Relaxed structures: HfTi5N6

The amount of W in HfTi5N6 was varied, by putting it in place of one Ti atom (site 3 of 3) in cells of 24 and 12 atoms. In each cell the atoms and the lattice relaxed.

HfTi5N6 (P2/m), relaxed in LAK (VASP):
{"group": "P2/m", "cell": {"a": 5.312, "b": 3.067, "c": 7.487, "beta": 90.08}, "sites": [["Hf", "1e", 0.5, 0.5, 0], ["N", "1c", 0, 0, 0.5], ["N", "1h", 0.5, 0.5, 0.5], ["N", "2m", 0.3309, 0, 0.8277], ["N", "2n", 0.1639, 0.5, 0.1696], ["Ti", "1a", 0, 0, 0], ["Ti", "2m", 0.3278, 0, 0.3413], ["Ti", "2n", 0.1612, 0.5, 0.6638]]}

HfTi5N6 (P2/m), relaxed in LDA (SIESTA):
{"group": "P2/m", "cell": {"a": 5.191, "b": 3.0, "c": 7.325, "beta": 90.0}, "sites": [["Hf", "1e", 0.5, 0.5, 0], ["N", "1c", 0, 0, 0.5], ["N", "1h", 0.5, 0.5, 0.5], ["N", "2m", 0.3283, 0, 0.1746], ["N", "2n", 0.1613, 0.5, 0.8293], ["Ti", "1a", 0, 0, 0], ["Ti", "2m", 0.3288, 0, 0.6601], ["Ti", "2n", 0.1624, 0.5, 0.3368]]}

W substituting for Ti (site 3 of 3) in HfTi5N6 (P2/m), 10% W, relaxed in PBEsol (VASP):
24
Lattice="-5.2329 3.0234 0.0041 5.2329 3.0234 -0.0041 0.008 -3.0234 -7.3836" pbc="T T T"
Hf -2.609 1.512 -7.377
N 0.885 1.512 -6.16
N 0.852 -1.512 -6.122
N -1.721 -0.009 -6.091
N 3.512 0.009 -6.095
Ti -0.847 -1.512 -4.908
Ti 1.687 0.019 -4.872
W -0.798 1.512 -4.895
Ti 1.687 3.004 -4.872
N 0.012 -0.035 -3.666
N -2.62 1.512 -3.708
N 2.614 1.512 -3.698
N 0.012 3.059 -3.666
Ti -1.715 0.001 -2.522
Ti 0.841 1.512 -2.493
Ti -1.715 3.023 -2.522
Ti 0.844 4.535 -2.451
N -0.843 1.512 -1.258
N -3.505 3.025 -1.286
N 1.728 3.022 -1.29
N -0.851 4.535 -1.257
Hf -2.605 1.512 -0.006
Ti -5.228 3.025 0.004
Ti 0.005 3.022 0

W substituting for Ti (site 3 of 3) in HfTi5N6 (P2/m), 10% W, relaxed in LAK (VASP):
24
Lattice="-5.3106 3.0717 0.0135 5.3106 3.0717 -0.0135 0.0213 -3.0717 -7.495" pbc="T T T"
Hf -2.631 1.536 -7.476
N 0.925 1.536 -6.284
N 0.889 -1.536 -6.222
N -1.743 -0.004 -6.187
N 3.568 0.004 -6.2
Ti -0.848 -1.536 -4.995
W -0.748 1.536 -4.953
Ti 1.693 0.037 -4.95
Ti 1.693 3.035 -4.95
N -2.646 1.536 -3.766
N 2.657 1.536 -3.758
N 0.014 -0.058 -3.712
N 0.014 3.129 -3.712
Ti -1.731 0.004 -2.563
Ti 0.837 1.536 -2.553
Ti -1.731 3.068 -2.563
Ti 0.856 4.608 -2.471
N -0.864 1.536 -1.265
N -3.542 3.074 -1.284
N 1.769 3.07 -1.298
N -0.877 4.608 -1.268
Hf -2.639 1.536 -0.003
Ti -5.306 3.074 0.014
Ti 0.005 3.07 0

W substituting for Ti (site 3 of 3) in HfTi5N6 (P2/m), 10% W, relaxed in LDA (SIESTA):
24
Lattice="-5.2001 3.0049 0.0029 5.2001 3.0049 -0.0029 0.0063 -3.0049 -7.3428" pbc="T T T"
Hf -2.594 1.502 -7.337
N 0.843 -1.502 -6.087
N -1.709 -0.009 -6.055
N 3.491 0.009 -6.058
N 0.872 1.502 -6.123
Ti -0.845 -1.502 -4.88
W -0.798 1.502 -4.865
Ti 1.68 0.017 -4.849
Ti 1.68 2.988 -4.849
N -2.606 1.502 -3.686
N 2.597 1.502 -3.677
N 0.011 -0.035 -3.646
N 0.011 3.039 -3.646
Ti -1.707 0.001 -2.503
Ti 0.84 1.502 -2.479
Ti -1.707 3.004 -2.503
Ti 0.842 4.507 -2.442
N -0.837 1.502 -1.254
N -3.486 3.007 -1.282
N 1.714 3.003 -1.285
N -0.843 4.507 -1.251
Ti 0.005 0.005 -0.003
Hf -2.591 1.502 -0.006
Ti 0.005 3 -0.003

W substituting for Ti (site 3 of 3) in HfTi5N6 (P2/m), 20% W, relaxed in PBEsol (VASP):
12
Lattice="0 -3.0244 0 -5.2429 0 0.008 0.0135 0 -7.4142" pbc="T T T"
Ti -5.216 0 -7.402
N -4.346 -1.512 -6.189
N -1.726 0 -6.111
W -0.79 -1.512 -4.922
Ti -3.622 0 -4.889
N -2.631 -1.512 -3.74
N -5.22 0 -3.628
Ti -1.718 0 -2.55
Ti -4.396 -1.512 -2.438
N -0.848 -1.512 -1.262
N -3.499 0 -1.292
Hf -2.608 -1.512 -0.007

W substituting for Ti (site 3 of 3) in HfTi5N6 (P2/m), 20% W, relaxed in LAK (VASP):
12
Lattice="0 -3.065 0 -5.3221 0 0.0205 0.0312 0 -7.5362" pbc="T T T"
Ti -5.275 0 -7.498
N -4.37 -1.533 -6.306
N -1.737 0 -6.221
W -0.756 -1.533 -5.016
Ti -3.702 0 -4.96
N -2.666 -1.533 -3.799
N 0.012 0 -3.68
Ti -1.75 0 -2.593
Ti -4.466 -1.533 -2.461
N -0.869 -1.533 -1.274
N -3.536 0 -1.289
Hf -2.631 -1.533 0.003

W substituting for Ti (site 3 of 3) in HfTi5N6 (P2/m), 20% W, relaxed in LDA (SIESTA):
12
Lattice="0 -3.0073 0 -5.2089 0 0.0076 0.0129 0 -7.3737" pbc="T T T"
N -4.324 -1.504 -6.155
N -1.714 0 -6.075
W -0.786 -1.504 -4.891
Ti -3.594 0 -4.866
N -2.614 -1.504 -3.718
N -5.187 0 -3.608
Ti -1.71 0 -2.528
Ti -4.363 -1.504 -2.429
N -0.841 -1.504 -1.256
N -3.477 0 -1.288
Hf -2.592 -1.504 -0.006
Ti -5.194 0 0.005
